Relaxed structures: AlSiP

A uniaxial stress strained AlSiP along [0001]. Positive strain is tensile. Indices refer to the conventional cell of the ordered crystal (P3m1). The atoms and the rest of the lattice relaxed, so that the only stress is the imposed one.

AlSiP (P3m1), relaxed in LDA (ABINIT):
{"group": "P3m1", "cell": {"a": 3.826, "c": 9.443}, "sites": [["Al", "1a", 0, 0, 0.9999], ["Al", "1b", "1/3", "2/3", 0.3332], ["P", "1b", "1/3", "2/3", 0.0864], ["P", "1c", "2/3", "1/3", 0.4184], ["Si", "1a", 0, 0, 0.7404], ["Si", "1c", "2/3", "1/3", 0.6589]]}

AlSiP (P3m1), relaxed in WC (SIESTA):
{"group": "P3m1", "cell": {"a": 3.878, "c": 9.568}, "sites": [["Al", "1a", 0, 0, 0.0001], ["Al", "1b", "1/3", "2/3", 0.3333], ["P", "1b", "1/3", "2/3", 0.0864], ["P", "1c", "2/3", "1/3", 0.4182], ["Si", "1a", 0, 0, 0.7405], ["Si", "1c", "2/3", "1/3", 0.6588]]}

AlSiP (P3m1), -1.5% uniaxial strain along [0001], relaxed in r2SCAN (VASP):
{"group": "P3m1", "cell": {"a": 3.871, "c": 9.377}, "sites": [["Al", "1a", 0, 0, 0.0011], ["Al", "1b", "1/3", "2/3", 0.3339], ["P", "1b", "1/3", "2/3", 0.0854], ["P", "1c", "2/3", "1/3", 0.4172], ["Si", "1a", 0, 0, 0.74], ["Si", "1c", "2/3", "1/3", 0.6597]]}

AlSiP (P3m1), -1.5% uniaxial strain along [0001], relaxed in PBEsol (Quantum ESPRESSO):
{"group": "P3m1", "cell": {"a": 3.867, "c": 9.368}, "sites": [["Al", "1a", 0, 0, 0.0009], ["Al", "1b", "1/3", "2/3", 0.334], ["P", "1b", "1/3", "2/3", 0.0852], ["P", "1c", "2/3", "1/3", 0.4173], ["Si", "1a", 0, 0, 0.74], ["Si", "1c", "2/3", "1/3", 0.6599]]}

AlSiP (P3m1), -1.5% uniaxial strain along [0001], relaxed in LDA (ABINIT):
{"group": "P3m1", "cell": {"a": 3.838, "c": 9.301}, "sites": [["Al", "1a", 0, 0, 0.0009], ["Al", "1b", "1/3", "2/3", 0.334], ["P", "1b", "1/3", "2/3", 0.0852], ["P", "1c", "2/3", "1/3", 0.4172], ["Si", "1a", 0, 0, 0.74], ["Si", "1c", "2/3", "1/3", 0.6599]]}

AlSiP (P3m1), -1.5% uniaxial strain along [0001], relaxed in WC (SIESTA):
{"group": "P3m1", "cell": {"a": 3.89, "c": 9.424}, "sites": [["Al", "1a", 0, 0, 0.001], ["Al", "1b", "1/3", "2/3", 0.334], ["P", "1b", "1/3", "2/3", 0.0852], ["P", "1c", "2/3", "1/3", 0.417], ["Si", "1a", 0, 0, 0.7401], ["Si", "1c", "2/3", "1/3", 0.6598]]}

AlSiP (P3m1), -3% uniaxial strain along [0001], relaxed in r2SCAN (VASP):
{"group": "P3m1", "cell": {"a": 3.883, "c": 9.234}, "sites": [["Al", "1a", 0, 0, 0.0021], ["Al", "1b", "1/3", "2/3", 0.3347], ["P", "1b", "1/3", "2/3", 0.0841], ["P", "1c", "2/3", "1/3", 0.416], ["Si", "1a", 0, 0, 0.7395], ["Si", "1c", "2/3", "1/3", 0.6607]]}

AlSiP (P3m1), -3% uniaxial strain along [0001], relaxed in PBEsol (Quantum ESPRESSO):
{"group": "P3m1", "cell": {"a": 3.88, "c": 9.226}, "sites": [["Al", "1a", 0, 0, 0.002], ["Al", "1b", "1/3", "2/3", 0.3348], ["P", "1b", "1/3", "2/3", 0.0839], ["P", "1c", "2/3", "1/3", 0.416], ["Si", "1a", 0, 0, 0.7395], ["Si", "1c", "2/3", "1/3", 0.661]]}

AlSiP (P3m1), -3% uniaxial strain along [0001], relaxed in LDA (ABINIT):
{"group": "P3m1", "cell": {"a": 3.851, "c": 9.159}, "sites": [["Al", "1a", 0, 0, 0.002], ["Al", "1b", "1/3", "2/3", 0.3348], ["P", "1b", "1/3", "2/3", 0.0838], ["P", "1c", "2/3", "1/3", 0.4159], ["Si", "1a", 0, 0, 0.7396], ["Si", "1c", "2/3", "1/3", 0.6611]]}

AlSiP (P3m1), -3% uniaxial strain along [0001], relaxed in WC (SIESTA):
{"group": "P3m1", "cell": {"a": 3.903, "c": 9.281}, "sites": [["Al", "1a", 0, 0, 0.0022], ["Al", "1b", "1/3", "2/3", 0.3348], ["P", "1b", "1/3", "2/3", 0.0838], ["P", "1c", "2/3", "1/3", 0.4157], ["Si", "1a", 0, 0, 0.7396], ["Si", "1c", "2/3", "1/3", 0.6609]]}

AlSiP (P3m1), -4.5% uniaxial strain along [0001], relaxed in r2SCAN (VASP):
{"group": "P3m1", "cell": {"a": 3.896, "c": 9.091}, "sites": [["Al", "1a", 0, 0, 0.0033], ["Al", "1b", "1/3", "2/3", 0.3355], ["P", "1b", "1/3", "2/3", 0.0827], ["P", "1c", "2/3", "1/3", 0.4147], ["Si", "1a", 0, 0, 0.7391], ["Si", "1c", "2/3", "1/3", 0.6619]]}

AlSiP (P3m1), -4.5% uniaxial strain along [0001], relaxed in PBEsol (Quantum ESPRESSO):
{"group": "P3m1", "cell": {"a": 3.893, "c": 9.083}, "sites": [["Al", "1a", 0, 0, 0.0033], ["Al", "1b", "1/3", "2/3", 0.3357], ["P", "1b", "1/3", "2/3", 0.0824], ["P", "1c", "2/3", "1/3", 0.4146], ["Si", "1a", 0, 0, 0.7389], ["Si", "1c", "2/3", "1/3", 0.6622]]}

AlSiP (P3m1), -4.5% uniaxial strain along [0001], relaxed in LDA (ABINIT):
{"group": "P3m1", "cell": {"a": 3.864, "c": 9.018}, "sites": [["Al", "1a", 0, 0, 0.0033], ["Al", "1b", "1/3", "2/3", 0.3357], ["P", "1b", "1/3", "2/3", 0.0824], ["P", "1c", "2/3", "1/3", 0.4145], ["Si", "1a", 0, 0, 0.739], ["Si", "1c", "2/3", "1/3", 0.6623]]}

AlSiP (P3m1), -4.5% uniaxial strain along [0001], relaxed in WC (SIESTA):
{"group": "P3m1", "cell": {"a": 3.916, "c": 9.137}, "sites": [["Al", "1a", 0, 0, 0.0035], ["Al", "1b", "1/3", "2/3", 0.3357], ["P", "1b", "1/3", "2/3", 0.0823], ["P", "1c", "2/3", "1/3", 0.4144], ["Si", "1a", 0, 0, 0.7391], ["Si", "1c", "2/3", "1/3", 0.6622]]}

AlSiP (P3m1), -4.5% uniaxial strain along [0001], other dimensions held, relaxed in r2SCAN (VASP):
{"group": "P3m1", "cell": {"a": 3.86, "c": 9.091}, "sites": [["Al", "1a", 0, 0, 0.0028], ["Al", "1b", "1/3", "2/3", 0.3352], ["P", "1b", "1/3", "2/3", 0.0831], ["P", "1c", "2/3", "1/3", 0.4152], ["Si", "1a", 0, 0, 0.7393], ["Si", "1c", "2/3", "1/3", 0.6616]]}

AlSiP (P3m1), -4.5% uniaxial strain along [0001], other dimensions held, relaxed in PBEsol (Quantum ESPRESSO):
{"group": "P3m1", "cell": {"a": 3.855, "c": 9.083}, "sites": [["Al", "1a", 0, 0, 0.0027], ["Al", "1b", "1/3", "2/3", 0.3353], ["P", "1b", "1/3", "2/3", 0.0829], ["P", "1c", "2/3", "1/3", 0.4152], ["Si", "1a", 0, 0, 0.7393], ["Si", "1c", "2/3", "1/3", 0.6619]]}

AlSiP (P3m1), -4.5% uniaxial strain along [0001], other dimensions held, relaxed in LDA (ABINIT):
{"group": "P3m1", "cell": {"a": 3.826, "c": 9.018}, "sites": [["Al", "1a", 0, 0, 0.0027], ["Al", "1b", "1/3", "2/3", 0.3352], ["P", "1b", "1/3", "2/3", 0.0829], ["P", "1c", "2/3", "1/3", 0.4151], ["Si", "1a", 0, 0, 0.7394], ["Si", "1c", "2/3", "1/3", 0.662]]}

AlSiP (P3m1), -4.5% uniaxial strain along [0001], other dimensions held, relaxed in WC (SIESTA):
{"group": "P3m1", "cell": {"a": 3.878, "c": 9.137}, "sites": [["Al", "1a", 0, 0, 0.0029], ["Al", "1b", "1/3", "2/3", 0.3353], ["P", "1b", "1/3", "2/3", 0.0829], ["P", "1c", "2/3", "1/3", 0.4149], ["Si", "1a", 0, 0, 0.7394], ["Si", "1c", "2/3", "1/3", 0.6618]]}
